Relaxed structures: Y3C2

In Y3C2, a fraction x of the Y atoms was replaced by Sc. Every composition used one cell of 10 atoms with 6 of these sites, and the atoms and the lattice relaxed.

Y3C2 (C2/m), relaxed in r2SCAN (our DFT code):
{"group": "C2/m", "cell": {"a": 6.295, "b": 3.634, "c": 9.303, "beta": 90.03}, "sites": [["C", "4i", 0.1664, 0.5, 0.8285], ["Y", "2a", 0, 0, 0], ["Y", "4i", 0.167, 0.5, 0.2935]]}

Y3C2 (C2/m), relaxed in PBEsol (our DFT code):
{"group": "C2/m", "cell": {"a": 6.215, "b": 3.589, "c": 9.138, "beta": 90.0}, "sites": [["C", "4i", 0.1666, 0.5, 0.8272], ["Y", "2a", 0, 0, 0], ["Y", "4i", 0.1667, 0.5, 0.2976]]}

Y3C2 (C2/m), relaxed in optPBE-vdW (VASP):
{"group": "C2/m", "cell": {"a": 6.297, "b": 3.636, "c": 9.182, "beta": 90.01}, "sites": [["C", "4i", 0.1665, 0.5, 0.8264], ["Y", "2a", 0, 0, 0], ["Y", "4i", 0.1668, 0.5, 0.299]]}

Y3C2 (C2/m), relaxed in HSE06 (our DFT code):
{"group": "C2/m", "cell": {"a": 6.292, "b": 3.63, "c": 9.359, "beta": 90.05}, "sites": [["C", "4i", 0.1664, 0.5, 0.8294], ["Y", "2a", 0, 0, 0], ["Y", "4i", 0.1671, 0.5, 0.2898]]}

Y3C2 (C2/m), relaxed in HISS (our DFT code):
{"group": "C2/m", "cell": {"a": 6.299, "b": 3.633, "c": 9.4, "beta": 90.05}, "sites": [["C", "4i", 0.1664, 0.5, 0.8301], ["Y", "2a", 0, 0, 0], ["Y", "4i", 0.167, 0.5, 0.2873]]}

Y3C2 (C2/m), relaxed in LDA (SIESTA):
{"group": "C2/m", "cell": {"a": 6.162, "b": 3.558, "c": 9.003, "beta": 90.04}, "sites": [["C", "4i", 0.1668, 0.5, 0.1741], ["Y", "2a", 0, 0, 0], ["Y", "4i", 0.1663, 0.5, 0.699]]}

Y5ScC4 (C2/m), relaxed in PBEsol (our DFT code):
{"group": "C2/m", "cell": {"a": 18.991, "b": 3.536, "c": 6.132, "beta": 108.63}, "sites": [["C", "4i", 0.0814, 0.5, 0.9199], ["C", "4i", 0.0855, 0, 0.4164], ["Sc", "2a", 0, 0, 0], ["Y", "2d", 0, 0.5, 0.5], ["Y", "4i", 0.1472, 0, 0.8174], ["Y", "4i", 0.1483, 0.5, 0.3118]]}

Y5ScC4 (C2/m), relaxed in HISS (our DFT code):
{"group": "C2/m", "cell": {"a": 19.53, "b": 3.58, "c": 6.221, "beta": 108.37}, "sites": [["C", "4i", 0.0801, 0.5, 0.9182], ["C", "4i", 0.0841, 0, 0.4161], ["Sc", "2a", 0, 0, 0], ["Y", "2d", 0, 0.5, 0.5], ["Y", "4i", 0.1418, 0, 0.812], ["Y", "4i", 0.1427, 0.5, 0.3071]]}

YSc2C2 (P-3m1), relaxed in r2SCAN (our DFT code):
{"group": "P-3m1", "cell": {"a": 3.477, "c": 8.739}, "sites": [["C", "2d", "1/3", "2/3", 0.8143], ["Sc", "2d", "1/3", "2/3", 0.2986], ["Y", "1a", 0, 0, 0]]}

YSc2C2 (started in P-3m1), relaxed in PBEsol (our DFT code):
{"group": "C2/m", "cell": {"a": 5.965, "b": 3.445, "c": 8.594, "beta": 90.01}, "sites": [["C", "4i", 0.1667, 0.5, 0.8121], ["Sc", "4i", 0.1667, 0.5, 0.3014], ["Y", "2a", 0, 0, 0]]}

YSc2C2 (P-3m1), relaxed in optPBE-vdW (VASP):
{"group": "P-3m1", "cell": {"a": 3.486, "c": 8.641}, "sites": [["C", "2d", "1/3", "2/3", 0.8116], ["Sc", "2d", "1/3", "2/3", 0.303], ["Y", "1a", 0, 0, 0]]}

YSc2C2 (started in P-3m1), relaxed in HSE06 (our DFT code):
{"group": "C2/m", "cell": {"a": 6.013, "b": 3.47, "c": 8.779, "beta": 90.02}, "sites": [["C", "4i", 0.1668, 0.5, 0.1846], ["Sc", "4i", 0.1665, 0.5, 0.704], ["Y", "2a", 0, 0, 0]]}

YSc2C2 (started in P-3m1), relaxed in HISS (our DFT code):
{"group": "C2/m", "cell": {"a": 6.013, "b": 3.469, "c": 8.829, "beta": 90.03}, "sites": [["C", "4i", 0.1669, 0.5, 0.1835], ["Sc", "4i", 0.1664, 0.5, 0.7068], ["Y", "2a", 0, 0, 0]]}

YSc2C2 (started in P-3m1), relaxed in LDA (SIESTA):
{"group": "C2/m", "cell": {"a": 5.923, "b": 3.42, "c": 8.435, "beta": 90.01}, "sites": [["C", "4i", 0.1667, 0.5, 0.1906], ["Sc", "4i", 0.1665, 0.5, 0.6946], ["Y", "2a", 0, 0, 0]]}

YSc5C4 (C2/m), relaxed in PBEsol (our DFT code):
{"group": "C2/m", "cell": {"a": 17.902, "b": 3.388, "c": 5.876, "beta": 108.88}, "sites": [["C", "4i", 0.0876, 0.5, 0.9266], ["C", "4i", 0.0931, 0, 0.4235], ["Sc", "2a", 0, 0, 0], ["Sc", "4i", 0.1491, 0, 0.8198], ["Sc", "4i", 0.1503, 0.5, 0.3128], ["Y", "2d", 0, 0.5, 0.5]]}

YSc5C4 (C2/m), relaxed in HISS (our DFT code):
{"group": "C2/m", "cell": {"a": 18.345, "b": 3.414, "c": 5.93, "beta": 108.51}, "sites": [["C", "4i", 0.0862, 0.5, 0.9241], ["C", "4i", 0.0911, 0, 0.4215], ["Sc", "2a", 0, 0, 0], ["Sc", "4i", 0.1446, 0, 0.8142], ["Sc", "4i", 0.1455, 0.5, 0.3082], ["Y", "2d", 0, 0.5, 0.5]]}

Sc3C2 (C2/m), relaxed in r2SCAN (our DFT code):
{"group": "C2/m", "cell": {"a": 5.832, "b": 3.366, "c": 8.489, "beta": 90.01}, "sites": [["C", "4i", 0.1666, 0.5, 0.8288], ["Sc", "2a", 0, 0, 0], ["Sc", "4i", 0.1667, 0.5, 0.2916]]}

Sc3C2 (C2/m), relaxed in PBEsol (our DFT code):
{"group": "C2/m", "cell": {"a": 5.771, "b": 3.332, "c": 8.359, "beta": 90.02}, "sites": [["C", "4i", 0.1666, 0.5, 0.828], ["Sc", "2a", 0, 0, 0], ["Sc", "4i", 0.1668, 0.5, 0.2952]]}

Sc3C2 (C2/m), relaxed in HSE06 (our DFT code):
{"group": "C2/m", "cell": {"a": 5.829, "b": 3.362, "c": 8.529, "beta": 90.01}, "sites": [["C", "4i", 0.1666, 0.5, 0.1704], ["Sc", "2a", 0, 0, 0], ["Sc", "4i", 0.1666, 0.5, 0.7114]]}

Sc3C2 (C2/m), relaxed in HISS (our DFT code):
{"group": "C2/m", "cell": {"a": 5.828, "b": 3.362, "c": 8.571, "beta": 90.03}, "sites": [["C", "4i", 0.1667, 0.5, 0.1695], ["Sc", "2a", 0, 0, 0], ["Sc", "4i", 0.1665, 0.5, 0.7142]]}
